Ta2CoNiSi2 (R-3m)

The starting structure is that of NiSi2 (Fm-3m), with half of the Ni replaced by Co and half of the Si replaced by Ta in one ordered arrangement.

r2SCAN: meta-GGA DFT (our DFT code), gave the structure
HSE06: hybrid DFT (our DFT code), relaxed for itself
PBEsol: plane-wave DFT (our DFT code), relaxed for itself

Computing times, on virtual CPUs of a shared AMD EPYC server
Method | k-points | One run
r2SCAN (our DFT code) | 12×12×12 | 2 min on 1 CPU
r2SCAN (VASP) | 12×12×12 | not given
PBEsol (our DFT code) | 12×12×12 | 81 s on 1 CPU
MGGAC (VASP) | 12×12×12 | not given
r2SCAN+rVV10 (our DFT code) | 12×12×12 | 64 s on 1 CPU
HSE06 (our DFT code) | 10×10×10 | 2.8 min on 8 CPUs
RPA@r2SCAN (VASP) | n/a | not given
PBEsol+DMFT (w2dynamics) | 10×10×10 | not given
One run is the wall time to compute the 6-atom cell from scratch, at fixed geometry with those k-points, plus any analysis of its bands, orbitals and charges, which differs between methods. The RPA's time for a cell covers about twenty starts of its program, on the primitive cell and several k-meshes, which count as one run. DMFT's k-points and times are for primitive cells, which can have fewer atoms, and one run covers its bands and all the iterations of its loop.

A machine-learned potential finds that this structure, once disturbed, distorts and gains at least 209 meV per atom. The properties listed below are for a state with no moment on Co or Ni. HSE06 tends to make a metal's bands too wide and its moments too large, so a GGA is often nearer to measurement. The density of states is a broadened average over interpolated bands, and can be 20% or more from the value at the Fermi level itself.

data_Ta2CoNiSi2
_symmetry_space_group_name_H-M 'R-3m'
_symmetry_Int_Tables_number 166
_cell_length_a 3.833
_cell_length_b 3.833
_cell_length_c 21.533
_cell_angle_alpha 90
_cell_angle_beta 90
_cell_angle_gamma 120
loop_
_atom_site_label
_atom_site_fract_x
_atom_site_fract_y
_atom_site_fract_z
Si1 0 0 0.3705
Co1 0 0 0
Ni1 0 0 0.5
Ta1 0 0 0.1171

Formation energy (eV/atom): r2SCAN gives −0.064, HSE06 gives 0.006, PBEsol gives −0.129
Volume per atom (Å³): r2SCAN gives 15.22, HSE06 gives 15.15, PBEsol gives 15.05
Bulk modulus (GPa): PBEsol gives 190
Density of states at E_F (states/eV per atom): r2SCAN gives 0.76, HSE06 gives 0.45, PBEsol gives 0.87
Shear modulus (GPa): PBEsol gives 67

It has no band gap in r2SCAN, and the states at the Fermi level are mainly Ta d and Ni d. It has none in HSE06 either. Dynamical mean-field theory (PBEsol+DMFT in w2dynamics; U = 7.3 eV and J = 0.88 eV on Co d; U = 8.5 eV and J = 0.93 eV on Ni d) describes the paramagnet at 600 K. Such results depend on U and J. The paramagnet is a Fermi liquid. It has a mass enhancement of 1.1 and no large unscreened d moment.

At 0 K, PBEsol finds no imaginary vibration at the zone centre, though the machine-learned potential PET-OMat-S finds it unstable, with imaginary vibration in a supercell of 24 atoms (down to 95i cm⁻¹). The RPA's numerical error is about 5 meV per atom in a crystal with a clear gap and 15 in one without, or at times three times that, so it doesn't resolve smaller differences. Its formation energies count from magnetic elements whose own energies can be 0.1 to 0.2 eV per atom off. In RPA@r2SCAN (VASP), at the r2SCAN geometry, this crystal's formation energy from the elements is 0.013 eV/atom.